Relaxed structures: Ti2SiGe

Biaxial strain was applied to Ti2SiGe in the (001) plane. Positive strain is tensile. Indices refer to the conventional cell of the ordered crystal (P2/m). The atoms and the rest of the lattice relaxed, so that the only stress is the imposed one.

Ti2SiGe (P2/m), -1.5% biaxial strain in the (001) plane, relaxed in PBEsol:
{"group": "P2/m", "cell": {"a": 2.781, "b": 3.715, "c": 5.71, "beta": 99.07}, "sites": [["Ge", "1f", 0, 0.5, 0.5], ["Si", "1b", 0, 0.5, 0], ["Ti", "2m", 0.4815, 0, 0.2434]]}

Ti2SiGe (P2/m), +1.5% biaxial strain in the (001) plane, relaxed in PBEsol:
{"group": "P2/m", "cell": {"a": 2.866, "b": 3.828, "c": 5.595, "beta": 100.25}, "sites": [["Ge", "1f", 0, 0.5, 0.5], ["Si", "1b", 0, 0.5, 0], ["Ti", "2m", 0.4828, 0, 0.2436]]}

Ti2SiGe (P2/m), +3% biaxial strain in the (001) plane, relaxed in PBEsol:
{"group": "P2/m", "cell": {"a": 2.909, "b": 3.885, "c": 5.554, "beta": 101.04}, "sites": [["Ge", "1f", 0, 0.5, 0.5], ["Si", "1b", 0, 0.5, 0], ["Ti", "2m", 0.4847, 0, 0.2438]]}

Ti2SiGe (P2/m), +3% biaxial strain in the (001) plane, other dimensions held, relaxed in PBEsol:
{"group": "P2/m", "cell": {"a": 2.908, "b": 3.885, "c": 5.648, "beta": 99.83}, "sites": [["Ge", "1f", 0, 0.5, 0.5], ["Si", "1b", 0, 0.5, 0], ["Ti", "2m", 0.4795, 0, 0.2429]]}
